Relaxed structures: CaTl2O4

One point defect at a time was put into CaTl2O4: Ca vacancy; Tl vacancy. The perfect cell has 42 atoms. Its lattice was held, and the atoms relaxed.

CaTl2O4 (Cmcm), relaxed in r2SCAN:
{"group": "Cmcm", "cell": {"a": 3.335, "b": 11.075, "c": 10.508}, "sites": [["Ca", "4c", 0, 0.109, 0.25], ["O", "4a", 0, 0, 0], ["O", "4c", 0, 0.4619, 0.25], ["O", "8f", 0, 0.2805, 0.617], ["Tl", "8f", 0, 0.3655, 0.072]]}

CaTl2O4 (Cmcm), relaxed in PBEsol:
{"group": "Cmcm", "cell": {"a": 3.328, "b": 11.047, "c": 10.478}, "sites": [["Ca", "4c", 0, 0.109, 0.25], ["O", "4a", 0, 0, 0], ["O", "4c", 0, 0.4636, 0.25], ["O", "8f", 0, 0.2803, 0.6179], ["Tl", "8f", 0, 0.3654, 0.0722]]}

CaTl2O4 (Cmcm), relaxed in r2SCAN+D4:
{"group": "Cmcm", "cell": {"a": 3.325, "b": 11.048, "c": 10.483}, "sites": [["Ca", "4c", 0, 0.1092, 0.25], ["O", "4a", 0, 0, 0], ["O", "4c", 0, 0.4622, 0.25], ["O", "8f", 0, 0.2805, 0.6172], ["Tl", "8f", 0, 0.3655, 0.0721]]}

A neutral Ca vacancy in CaTl2O4 (Cmcm), 42-atom cell, relaxed in r2SCAN:
{"group": "Amm2", "cell": {"a": 10.508, "b": 10.004, "c": 11.075}, "sites": [["Ca", "2b", 0.5, 0, 0.2282], ["Ca", "4d", 0, 0.1796, 0.9432], ["Ca", "4e", 0.5, 0.1663, 0.7256], ["O", "2a", 0, 0, 0.7981], ["O", "2b", 0.5, 0, 0.8726], ["O", "4c", 0.1348, 0, 0.0528], ["O", "4c", 0.2746, 0, 0.3229], ["O", "4c", 0.3642, 0, 0.6138], ["O", "4d", 0, 0.1762, 0.2847], ["O", "4e", 0.5, 0.1693, 0.3757], ["O", "8f", 0.1402, 0.1777, 0.5602], ["O", "8f", 0.2538, 0.1674, 0.8323], ["O", "8f", 0.3706, 0.165, 0.1143], ["Tl", "4c", 0.1689, 0, 0.6902], ["Tl", "4c", 0.3201, 0, 0.965], ["Tl", "8f", 0.1806, 0.1628, 0.202], ["Tl", "8f", 0.3215, 0.1672, 0.4689]]}

A neutral Ca vacancy in CaTl2O4 (Cmcm), 42-atom cell, relaxed in PBEsol:
{"group": "Amm2", "cell": {"a": 10.478, "b": 9.983, "c": 11.047}, "sites": [["Ca", "2b", 0.5, 0, 0.2283], ["Ca", "4d", 0, 0.1795, 0.9432], ["Ca", "4e", 0.5, 0.1663, 0.7257], ["O", "2a", 0, 0, 0.7999], ["O", "2b", 0.5, 0, 0.871], ["O", "4c", 0.1337, 0, 0.0529], ["O", "4c", 0.2762, 0, 0.3221], ["O", "4c", 0.365, 0, 0.6135], ["O", "4d", 0, 0.1756, 0.2871], ["O", "4e", 0.5, 0.1693, 0.374], ["O", "8f", 0.1391, 0.1775, 0.5604], ["O", "8f", 0.2544, 0.1671, 0.8321], ["O", "8f", 0.3715, 0.1652, 0.1139], ["Tl", "4c", 0.1691, 0, 0.6909], ["Tl", "4c", 0.3205, 0, 0.9655], ["Tl", "8f", 0.1802, 0.1628, 0.2019], ["Tl", "8f", 0.3217, 0.1673, 0.469]]}

A neutral Ca vacancy in CaTl2O4 (Cmcm), 42-atom cell, relaxed in r2SCAN+D4:
{"group": "Amm2", "cell": {"a": 10.483, "b": 9.975, "c": 11.048}, "sites": [["Ca", "2b", 0.5, 0, 0.228], ["Ca", "4d", 0, 0.1795, 0.9435], ["Ca", "4e", 0.5, 0.1663, 0.7253], ["O", "2a", 0, 0, 0.7985], ["O", "2b", 0.5, 0, 0.8724], ["O", "4c", 0.1344, 0, 0.0526], ["O", "4c", 0.2749, 0, 0.3231], ["O", "4c", 0.3645, 0, 0.6139], ["O", "4d", 0, 0.1755, 0.2855], ["O", "4e", 0.5, 0.1695, 0.3755], ["O", "8f", 0.1397, 0.1775, 0.56], ["O", "8f", 0.2537, 0.1672, 0.8322], ["O", "8f", 0.3706, 0.1651, 0.1143], ["Tl", "4c", 0.1687, 0, 0.6902], ["Tl", "4c", 0.3202, 0, 0.9651], ["Tl", "8f", 0.1803, 0.1628, 0.202], ["Tl", "8f", 0.3214, 0.1672, 0.4688]]}

A neutral Tl vacancy in CaTl2O4 (Cmcm), 42-atom cell, spin-polarized, relaxed in r2SCAN:
41
Lattice="5.002 5.5375 0 -5.002 5.5375 0 0 0 10.5085" pbc="T T T"
O 1.667 5.575 0.064
Tl -0.114 4.028 0.776
Tl 3.449 4.028 0.776
O -1.509 2.285 1.225
O -0.158 7.823 1.225
O 1.667 2.407 1.271
Ca 1.667 6.868 2.393
O 0.02 5.116 2.63
O 3.315 5.116 2.63
Ca 0.022 1.179 2.682
O -3.335 5.172 2.734
Ca -1.69 6.716 2.682
O -1.672 2.452 4.034
O 0.004 7.989 4.034
O 1.667 2.454 4.072
Tl -3.335 4.067 4.478
Tl 0.007 4.077 4.508
Tl 3.328 4.077 4.508
O -0.023 0.024 5.322
O -1.645 5.562 5.322
O 1.667 5.505 5.354
Tl -3.335 7.05 6.043
Tl 0.013 7.053 6.012
Tl 3.322 7.053 6.012
O -0.015 3.123 6.493
O -1.652 8.66 6.493
O 1.667 8.674 6.506
Ca 1.667 4.296 7.933
Ca -1.634 4.414 7.934
O -3.335 6.017 7.903
O 0.065 6.002 7.872
O 3.27 6.002 7.872
Ca -0.033 9.952 7.934
O 1.667 8.538 8.966
O 0.012 3.097 9.297
O -1.68 8.634 9.297
Tl -0.011 7.027 9.757
Tl 3.346 7.027 9.757
Tl -3.335 6.882 9.9
O -1.571 5.484 10.239
O 4.905 5.484 10.239

A neutral Tl vacancy in CaTl2O4 (Cmcm), 42-atom cell, spin-polarized, relaxed in PBEsol (doubtful):
41
Lattice="4.9913 5.5236 0 -4.9913 5.5236 0 0 0 10.4781" pbc="T T T"
O 1.664 5.554 0.129
Tl -0.101 4.023 0.777
Tl 3.429 4.023 0.777
O -1.484 2.295 1.251
O 1.664 2.399 1.281
O -0.18 7.818 1.251
Ca 1.664 6.86 2.359
O 0.028 5.118 2.635
O 3.3 5.118 2.635
Ca 0.028 1.163 2.684
O -3.328 5.159 2.71
Ca -1.692 6.686 2.684
O -1.657 2.44 4.011
O -0.006 7.963 4.011
O 1.664 2.456 4.064
Tl -3.328 4.076 4.437
Tl 0.005 4.062 4.497
Tl 3.323 4.062 4.497
O -0.032 0.052 5.266
O -1.632 5.576 5.266
O 1.664 5.46 5.385
Tl -3.328 7.024 6.035
Tl 0.017 7.034 5.993
Tl 3.311 7.034 5.993
O 1.664 8.676 6.404
O -0.02 3.108 6.487
O -1.643 8.631 6.487
O 0.039 5.965 7.833
O 3.289 5.965 7.833
Ca 1.664 4.305 7.879
O -3.328 5.964 7.881
Ca -1.647 4.371 7.965
Ca -0.017 9.895 7.965
O 1.664 8.421 8.964
O 0.03 3.093 9.258
O -1.693 8.617 9.258
Tl 0.021 7.04 9.727
Tl 3.306 7.04 9.727
Tl -3.328 6.879 9.862
O -1.53 5.502 10.182
O 4.857 5.502 10.182

A neutral Tl vacancy in CaTl2O4 (Cmcm), 42-atom cell, spin-polarized, relaxed in r2SCAN+D4:
41
Lattice="4.9874 5.524 0 -4.9874 5.524 0 0 0 10.4833" pbc="T T T"
O 1.662 5.552 0.056
Tl -0.117 4.017 0.777
Tl 3.442 4.017 0.777
O -1.507 2.28 1.226
O -0.155 7.804 1.226
O 1.662 2.402 1.274
Ca 1.662 6.857 2.397
O 0.023 5.107 2.624
O 3.302 5.107 2.624
Ca 0.023 1.176 2.678
O -3.325 5.153 2.707
Ca -1.685 6.7 2.678
O -1.666 2.447 4.024
O 0.004 7.971 4.024
O 1.662 2.447 4.063
Tl -3.325 4.061 4.46
Tl 0.007 4.069 4.496
Tl 3.318 4.069 4.496
O -0.02 0.03 5.295
O 1.662 5.5 5.327
O -1.642 5.554 5.295
Tl -3.325 7.035 6.032
Tl 0.013 7.038 6.001
Tl 3.312 7.038 6.001
O -0.015 3.12 6.481
O -1.648 8.644 6.481
O 1.662 8.66 6.491
Ca 1.662 4.281 7.925
Ca -1.63 4.4 7.919
O -3.325 6.001 7.885
O 0.064 5.984 7.851
O 3.261 5.984 7.851
Ca -0.032 9.924 7.919
O 1.662 8.517 8.943
O 0.013 3.086 9.274
O -1.675 8.61 9.274
Tl -0.01 7.009 9.734
Tl 3.335 7.009 9.734
Tl -3.325 6.856 9.884
O -1.567 5.464 10.214
O 4.892 5.464 10.214
